Relaxed structures: FeNbAs2Cl2

In FeNbAs2Cl2, the spins of the Fe atoms were started parallel, alternating in sign from one plane of Fe to the next, or absent. Indices refer to the conventional cell of the ordered crystal (P-6m2). The atoms, the lattice and the sizes of the moments relaxed in each state.

FeNbAs2Cl2 (P-6m2), spins ferromagnetic, relaxed in PBE+D3(BJ) (VASP):
{"group": "P-6m2", "cell": {"a": 3.089, "c": 12.993}, "sites": [["As", "2h", "1/3", "2/3", 0.1237], ["Cl", "2i", "2/3", "1/3", 0.3624], ["Fe", "1e", "2/3", "1/3", 0], ["Nb", "1d", "1/3", "2/3", 0.5]]}

FeNbAs2Cl2 (P-6m2), spins alternating (0001) planes, relaxed in PBE+D3(BJ) (VASP):
{"group": "P-6m2", "cell": {"a": 3.091, "c": 12.954}, "sites": [["As", "2h", "1/3", "2/3", 0.1237], ["Cl", "2g", 0, 0, 0.3621], ["Fe", "1a", 0, 0, 0], ["Nb", "1d", "1/3", "2/3", 0.5]]}

FeNbAs2Cl2 (started in P-6m2), spins alternating (10-10) planes, relaxed in PBE+D3(BJ) (VASP):
{"group": "Pmm2", "cell": {"a": 3.133, "b": 13.119, "c": 5.275}, "sites": [["As", "2g", 0, 0.1243, 0.6691], ["As", "2h", 0.5, 0.1244, 0.1691], ["Cl", "2g", 0, 0.3636, 0.3305], ["Cl", "2h", 0.5, 0.3637, 0.8305], ["Fe", "1a", 0, 0, 0.3328], ["Fe", "1c", 0.5, 0, 0.8334], ["Nb", "1b", 0, 0.5, 0.6675], ["Nb", "1d", 0.5, 0.5, 0.1677]]}

FeNbAs2Cl2 (P-6m2), no spin, relaxed in PBE+D3(BJ) (VASP):
{"group": "P-6m2", "cell": {"a": 3.081, "c": 13.092}, "sites": [["As", "2h", "1/3", "2/3", 0.1235], ["Cl", "2i", "2/3", "1/3", 0.3631], ["Fe", "1e", "2/3", "1/3", 0], ["Nb", "1d", "1/3", "2/3", 0.5]]}
